Crystal record: Hf2WTiC4 (R3m)

The starting structure is that of TiC (Fm-3m), with 1/2 of the Ti replaced by Hf and 1/4 of the Ti replaced by W in one ordered arrangement.

How was it computed?
Our DFT code relaxed the cell in r2SCAN, with our DFT code's soft PAW datasets, plane waves to 500 eV, Gaussian smearing of 0.1 eV. A copy was also relaxed with PBEsol (our DFT code) and the machine-learned potential PET-OMat-S.

Computing times, on virtual CPUs of a shared AMD EPYC server
Method | k-points | One run
r2SCAN (our DFT code) | 13×13×13 | 1.9 min on 2 CPUs
r2SCAN (VASP) | 13×13×13 | not given
PBEsol (our DFT code) | 13×13×13 | 69 s on 2 CPUs
r2SCAN+SOC (our DFT code) | 13×13×13 | 4.5 min on 2 CPUs
OFR2 (VASP) | 13×13×13 | not given
HSE12s (our DFT code) | 12×12×12 | 1.7 min on 16 CPUs
HSE06 (our DFT code) | 12×12×12 | 90 s on 16 CPUs
PET-OMat-S | n/a | under 1 s on 1 CPU
One run is the wall time to compute the 8-atom cell from scratch, at fixed geometry with those k-points, plus any analysis of its bands, orbitals and charges, which differs between methods.

The formation energy's elemental references include diamond-cubic C. The density of states is a broadened average over interpolated bands, and can be 20% or more from the value at the Fermi level itself.

What does the calculation predict?
Method | Formation energy (eV/atom) | Volume per atom (Å³) | Bulk modulus (GPa) | Density of states at E_F (states/eV per atom)
r2SCAN | −0.814 | 11.31 | n/a | 0.22
PBEsol | −0.728 | 11.09 | 285 | 0.25
PET-OMat-S | −0.715 | 11.36 | 264 | n/a

It has no band gap in r2SCAN, and the states at the Fermi level are mainly C p and W d. It has none in HSE12s or HSE06 either.

What is known of its stability?
At 0 K, PBEsol finds no imaginary vibration at the zone centre.

Where are the atoms?
The crystal is trigonal (R3m). Its primitive cell in JSON:
{"lattice_angstrom": [[-3.1771, 0.0, 0.0], [1.5885, -2.7514, 0.0], [1.5885, 0.9171, 10.3465]], "species": ["C", "C", "C", "C", "Ti", "Hf", "Hf", "W"], "fractional": [[0.2506, 0.6253, 0.8759], [0.7581, 0.879, 0.6371], [0.2493, 0.1247, 0.374], [0.7406, 0.3703, 0.1109], [0.5048, 0.2524, 0.7573], [0.0053, 0.5027, 0.508], [0.4966, 0.7483, 0.2449], [0.9946, 0.9973, 0.9919]]}